Relaxed structures: SiC

Biaxial strain was applied to SiC in the (0001) plane. Positive strain is tensile. The atoms and the rest of the lattice relaxed, so that the only stress is the imposed one.

SiC (R3m), -0.75% biaxial strain in the (0001) plane, relaxed in PBEsol (VASP):
{"group": "R3m", "cell": {"a": 3.058, "c": 60.542}, "sites": [["C", "3a", 0, 0, 0.0312], ["C", "3a", 0, 0, 0.1562], ["C", "3a", 0, 0, 0.2811], ["C", "3a", 0, 0, 0.4478], ["C", "3a", 0, 0, 0.5312], ["C", "3a", 0, 0, 0.6561], ["C", "3a", 0, 0, 0.7395], ["C", "3a", 0, 0, 0.9062], ["Si", "3a", 0, 0, 0.125], ["Si", "3a", 0, 0, 0.25], ["Si", "3a", 0, 0, 0.4166], ["Si", "3a", 0, 0, 0.5], ["Si", "3a", 0, 0, 0.6249], ["Si", "3a", 0, 0, 0.7083], ["Si", "3a", 0, 0, 0.875], ["Si", "3a", 0, 0, 0]]}

SiC (R3m), +0.75% biaxial strain in the (0001) plane, relaxed in PBEsol (VASP):
{"group": "R3m", "cell": {"a": 3.104, "c": 60.35}, "sites": [["C", "3a", 0, 0, 0.0313], ["C", "3a", 0, 0, 0.1563], ["C", "3a", 0, 0, 0.2812], ["C", "3a", 0, 0, 0.4479], ["C", "3a", 0, 0, 0.5313], ["C", "3a", 0, 0, 0.6562], ["C", "3a", 0, 0, 0.7396], ["C", "3a", 0, 0, 0.9062], ["Si", "3a", 0, 0, 0.1249], ["Si", "3a", 0, 0, 0.2499], ["Si", "3a", 0, 0, 0.4165], ["Si", "3a", 0, 0, 0.4999], ["Si", "3a", 0, 0, 0.6248], ["Si", "3a", 0, 0, 0.7082], ["Si", "3a", 0, 0, 0.8749], ["Si", "3a", 0, 0, 0.9999]]}

SiC (R3m), +1.5% biaxial strain in the (0001) plane, other dimensions held, relaxed in PBEsol (VASP):
{"group": "R3m", "cell": {"a": 3.127, "c": 60.444}, "sites": [["C", "3a", 0, 0, 0.0313], ["C", "3a", 0, 0, 0.1563], ["C", "3a", 0, 0, 0.2812], ["C", "3a", 0, 0, 0.4479], ["C", "3a", 0, 0, 0.5313], ["C", "3a", 0, 0, 0.6562], ["C", "3a", 0, 0, 0.7396], ["C", "3a", 0, 0, 0.9063], ["Si", "3a", 0, 0, 0.1249], ["Si", "3a", 0, 0, 0.2499], ["Si", "3a", 0, 0, 0.4165], ["Si", "3a", 0, 0, 0.4999], ["Si", "3a", 0, 0, 0.6248], ["Si", "3a", 0, 0, 0.7082], ["Si", "3a", 0, 0, 0.8749], ["Si", "3a", 0, 0, 0.9999]]}
